Relaxed structures: In5Ga3As8

One point defect at a time was put into In5Ga3As8: As-on-Ga antisite; As vacancy (next to 4 In); Ga-on-In antisite (site 3 of 3). The perfect cell has 32 atoms. Its lattice was held, and the atoms relaxed.

A neutral As-on-Ga antisite in In5Ga3As8 (P3m1), 32-atom cell, relaxed in r2SCAN:
32
Lattice="8.3857 0 0 -4.1928 7.2622 0 0 0 13.8131" pbc="T T T"
In 2.127 6.069 0.011
As 4.41 2.546 2.624
As -0.065 2.324 2.65
As -2.213 6.044 2.65
As 2.186 6.103 2.657
As 2.126 1.228 3.418
Ga 6.304 1.199 3.473
In 0 4.842 3.472
Ga 4.19 4.859 3.473
As 6.249 1.198 5.927
As 4.162 4.812 5.927
As 2.046 1.181 5.954
As -0.015 4.833 6.091
In -0.052 2.383 6.938
In 4.158 2.401 6.918
In -2.155 6.026 6.938
In 2.111 6.061 6.933
As 0.002 2.312 9.577
As 4.187 2.417 9.583
As -2.19 6.108 9.577
As 2.177 6.098 9.562
Ga 6.293 1.2 10.341
Ga 4.186 4.85 10.341
Ga 2.097 1.21 10.377
In -0.007 4.838 10.38
As 6.3 1.201 12.801
As 4.19 4.855 12.801
As 2.15 1.241 12.853
As -0.005 4.839 13.01
In 0.007 2.37 13.811
In 4.265 2.462 13.811
In -2.137 6.083 13.811

A neutral As-on-Ga antisite in In5Ga3As8 (P3m1), 32-atom cell, relaxed in PBEsol:
32
Lattice="8.3644 0 0 -4.1822 7.2437 0 0 0 13.7738" pbc="T T T"
In 4.241 2.448 0.008
In 2.124 6.055 0.003
As -0.075 2.328 2.639
As 4.359 2.517 2.64
As -2.203 6.015 2.639
As 2.18 6.088 2.643
As 2.117 1.222 3.388
Ga 6.283 1.188 3.471
In 0.005 4.832 3.465
Ga 4.171 4.847 3.471
As 2.06 1.19 5.919
As 6.24 1.197 5.919
As 4.156 4.806 5.919
As -0.007 4.825 6.075
In -0.037 2.378 6.913
In 4.158 2.401 6.907
In -2.141 6.023 6.913
In 2.112 6.048 6.927
As 0.006 2.306 9.548
As -2.182 6.096 9.548
As 2.173 6.084 9.547
As 4.176 2.411 9.563
Ga 2.094 1.209 10.341
Ga 6.276 1.203 10.304
In -0.007 4.825 10.341
Ga 4.179 4.834 10.304
As 2.138 1.234 12.817
As 6.276 1.202 12.766
As 4.179 4.834 12.766
As -0.004 4.827 12.967
In 0.001 2.366 13.769
In -2.133 6.062 13.769

A neutral As vacancy (next to 4 In) in In5Ga3As8 (P3m1), 32-atom cell, spin-polarized, relaxed in r2SCAN:
{"group": "P3m1", "cell": {"a": 8.386, "c": 13.813}, "sites": [["As", "1b", "1/3", "2/3", 0.9414], ["As", "1c", "2/3", "1/3", 0.1909], ["As", "1c", "2/3", "1/3", 0.6943], ["As", "3d", 0.1613, 0.3225, 0.6864], ["As", "3d", 0.1636, 0.3271, 0.1986], ["As", "3d", 0.3311, 0.1656, 0.9282], ["As", "3d", 0.3355, 0.1677, 0.4276], ["Ga", "3d", 0.331, 0.1655, 0.7472], ["Ga", "3d", 0.3331, 0.1665, 0.2491], ["In", "1b", "1/3", "2/3", 0.2854], ["In", "1b", "1/3", "2/3", 0.7518], ["In", "1c", "2/3", "1/3", 0.5013], ["In", "1c", "2/3", "1/3", 0.9975], ["In", "3d", 0.1652, 0.3304, 0.0047], ["In", "3d", 0.1743, 0.3487, 0.4919]]}

A neutral As vacancy (next to 4 In) in In5Ga3As8 (P3m1), 32-atom cell, spin-polarized, relaxed in PBEsol:
{"group": "P3m1", "cell": {"a": 8.364, "c": 13.774}, "sites": [["As", "1b", "1/3", "2/3", 0.9415], ["As", "1c", "2/3", "1/3", 0.1902], ["As", "1c", "2/3", "1/3", 0.6947], ["As", "3d", 0.1615, 0.323, 0.6857], ["As", "3d", 0.1641, 0.3282, 0.1994], ["As", "3d", 0.3306, 0.1653, 0.9283], ["As", "3d", 0.3355, 0.1677, 0.4277], ["Ga", "3d", 0.3309, 0.1655, 0.7466], ["Ga", "3d", 0.3339, 0.1669, 0.2488], ["In", "1b", "1/3", "2/3", 0.2879], ["In", "1b", "1/3", "2/3", 0.7517], ["In", "1c", "2/3", "1/3", 0.5016], ["In", "1c", "2/3", "1/3", 0.9969], ["In", "3d", 0.1653, 0.3307, 0.0053], ["In", "3d", 0.1757, 0.3515, 0.491]]}

A neutral Ga-on-In antisite (site 3 of 3) in In5Ga3As8 (P3m1), 32-atom cell, relaxed in r2SCAN:
{"group": "P3m1", "cell": {"a": 8.386, "c": 13.813}, "sites": [["As", "1b", "1/3", "2/3", 0.4427], ["As", "1b", "1/3", "2/3", 0.9394], ["As", "1c", "2/3", "1/3", 0.1837], ["As", "1c", "2/3", "1/3", 0.694], ["As", "3d", 0.1584, 0.3168, 0.6936], ["As", "3d", 0.1598, 0.3196, 0.192], ["As", "3d", 0.3361, 0.1681, 0.4269], ["As", "3d", 0.3486, 0.1743, 0.933], ["Ga", "1c", "2/3", "1/3", 0.9995], ["Ga", "3d", 0.3341, 0.167, 0.2474], ["Ga", "3d", 0.3349, 0.1674, 0.7532], ["In", "1b", "1/3", "2/3", 0.2521], ["In", "1b", "1/3", "2/3", 0.7491], ["In", "1c", "2/3", "1/3", 0.5012], ["In", "3d", 0.163, 0.3261, 0.5009], ["In", "3d", 0.1644, 0.3289, 0.0006]]}

A neutral Ga-on-In antisite (site 3 of 3) in In5Ga3As8 (P3m1), 32-atom cell, relaxed in PBEsol:
{"group": "P3m1", "cell": {"a": 8.364, "c": 13.774}, "sites": [["As", "1b", "1/3", "2/3", 0.4427], ["As", "1b", "1/3", "2/3", 0.939], ["As", "1c", "2/3", "1/3", 0.1838], ["As", "1c", "2/3", "1/3", 0.6942], ["As", "3d", 0.1583, 0.3167, 0.6935], ["As", "3d", 0.1598, 0.3197, 0.192], ["As", "3d", 0.3364, 0.1682, 0.4269], ["As", "3d", 0.3487, 0.1743, 0.9331], ["Ga", "1c", "2/3", "1/3", 0], ["Ga", "3d", 0.3347, 0.1674, 0.2471], ["Ga", "3d", 0.3352, 0.1676, 0.753], ["In", "1b", "1/3", "2/3", 0.2519], ["In", "1b", "1/3", "2/3", 0.7485], ["In", "1c", "2/3", "1/3", 0.5018], ["In", "3d", 0.1629, 0.3258, 0.5011], ["In", "3d", 0.1644, 0.3287, 0.0006]]}
